Relaxed structures: CdS

In strained CdS, one Cd atom in 16 was replaced by Li or Hg. All runs used one cell of 32 atoms, in which the atoms and the lattice normal to the strained plane relaxed.

CdS (I-4m2), under +2% of biaxial strain in the (001) plane, relaxed in AM05 (SIESTA):
{"group": "I-4m2", "cell": {"a": 4.275, "c": 5.588}, "sites": [["Cd", "2a", 0, 0, 0], ["S", "2d", 0, 0.5, 0.75]]}

Li substituting for Cd in CdS (I-4m2), under +2% of biaxial strain in the (001) plane, 1 in 16, relaxed in PBE (our DFT code):
{"group": "I-42m", "cell": {"a": 12.09, "c": 11.366}, "sites": [["Cd", "2b", 0, 0, 0.5], ["Cd", "4c", 0, 0.5, 0], ["Cd", "8i", 0.248, 0.248, 0.0029], ["Cd", "16j", 0.0027, 0.247, 0.2463], ["Li", "2a", 0, 0, 0], ["S", "8i", 0.1216, 0.1216, 0.1196], ["S", "8i", 0.1251, 0.1251, 0.6256], ["S", "16j", 0.1249, 0.3745, 0.3744]]}

Li substituting for Cd in CdS (I-4m2), under +2% of biaxial strain in the (001) plane, 1 in 16, relaxed in AM05 (SIESTA):
{"group": "I-42m", "cell": {"a": 12.09, "c": 11.035}, "sites": [["Cd", "2b", 0, 0, 0.5], ["Cd", "4c", 0, 0.5, 0], ["Cd", "8i", 0.2489, 0.2489, 0.0034], ["Cd", "16j", 0.0027, 0.2475, 0.246], ["Li", "2a", 0, 0, 0], ["S", "8i", 0.1226, 0.1226, 0.1194], ["S", "8i", 0.1247, 0.1247, 0.6263], ["S", "16j", 0.1249, 0.3745, 0.3746]]}

Hg substituting for Cd in CdS (I-4m2), under +2% of biaxial strain in the (001) plane, 1 in 16, relaxed in PBE (our DFT code):
{"group": "I-42m", "cell": {"a": 12.09, "c": 11.531}, "sites": [["Cd", "2b", 0, 0, 0.5], ["Cd", "4c", 0, 0.5, 0], ["Cd", "8i", 0.2497, 0.2497, 0.4997], ["Cd", "16j", 0.0003, 0.2502, 0.7498], ["Hg", "2a", 0, 0, 0], ["S", "8i", 0.1249, 0.1249, 0.625], ["S", "8i", 0.1262, 0.1262, 0.1262], ["S", "16j", 0.1249, 0.375, 0.8751]]}

Hg substituting for Cd in CdS (I-4m2), under +2% of biaxial strain in the (001) plane, 1 in 16, relaxed in AM05 (SIESTA):
{"group": "I-42m", "cell": {"a": 12.09, "c": 11.192}, "sites": [["Cd", "2b", 0, 0, 0.5], ["Cd", "4c", 0, 0.5, 0], ["Cd", "8i", 0.2493, 0.2493, 0.5], ["Cd", "16j", 0, 0.2503, 0.7499], ["Hg", "2a", 0, 0, 0], ["S", "8i", 0.1247, 0.1247, 0.6254], ["S", "8i", 0.1262, 0.1262, 0.1259], ["S", "16j", 0.1249, 0.375, 0.8752]]}
